Computed properties of ScIr2Cd (Fm-3m)

This crystal was derived from ScIr2In (Fm-3m) by replacing In by Cd.

Structure relaxed by r2SCAN in the program VASP. Relaxed separately: the hybrid HSE06 (VASP), PBEsol (VASP) and the machine-learned potential PET-OMat-S.

Computing times, on virtual CPUs of a shared Intel Xeon server
Method | k-points | One run
r2SCAN (VASP) | 10×10×10 | 67 s on 1 CPU
PBEsol (VASP) | 10×10×10 | 26 s on 1 CPU
r2SCAN+SOC (VASP) | 10×10×10 | 4.6 min on 1 CPU
v2-sregTM (VASP) | 10×10×10 | 59 s on 1 CPU
SCAN (VASP) | 10×10×10 | 1.8 min on 1 CPU
HSEsol (VASP) | 8×8×8 | 8.2 min on 6 CPUs
HSE06 (VASP) | 8×8×8 | 5 min on 16 CPUs
PET-OMat-S | n/a | under 1 s on 1 CPU
One run is the wall time to compute the 4-atom cell from scratch, at fixed geometry with those k-points, plus any analysis of its bands, orbitals and charges, which differs between methods. HSEsol (VASP) takes its exact exchange from every second k-point along each axis. HSE06 (VASP) takes its exact exchange from every second k-point along each axis.

The Fermi velocity is from interpolated bands, which at times puts it 10 to 20% too low. HSE06 tends to make a metal's bands too wide and its moments too large, so a GGA is often nearer to measurement. The density of states is a broadened average over interpolated bands, and can be 20% or more from the value at the Fermi level itself.

data_ScIr2Cd
_symmetry_space_group_name_H-M 'Fm-3m'
_symmetry_Int_Tables_number 225
_cell_length_a 6.431
_cell_length_b 6.431
_cell_length_c 6.431
_cell_angle_alpha 90
_cell_angle_beta 90
_cell_angle_gamma 90
loop_
_atom_site_label
_atom_site_fract_x
_atom_site_fract_y
_atom_site_fract_z
Sc1 0 0 0
Cd1 0 0 0.5
Ir1 0.25 0.25 0.25

Property | r2SCAN | HSE06 | PBEsol | PET-OMat-S
Formation energy (eV/atom) | −0.464 | −0.535 | −0.361 | −0.374
Volume per atom (Å³) | 16.62 | 16.54 | 16.24 | 16.95
Bulk modulus (GPa) | n/a | n/a | 188 | 159
Density of states at E_F (states/eV per atom) | 0.46 | 0.35 | 0.53 | n/a
Shear modulus (GPa) | n/a | n/a | 64 | 44
Debye temperature from elasticity (K) | n/a | n/a | 285 | 239
Highest phonon at Γ (cm⁻¹) | n/a | n/a | 231 | 216
Mean Fermi velocity (10⁵ m/s) | 7.0 | 8.9 | 6.0 | n/a

It has no band gap in r2SCAN. It has none in HSEsol or HSE06 either.

At 0 K, PBEsol finds no imaginary vibration at the zone centre.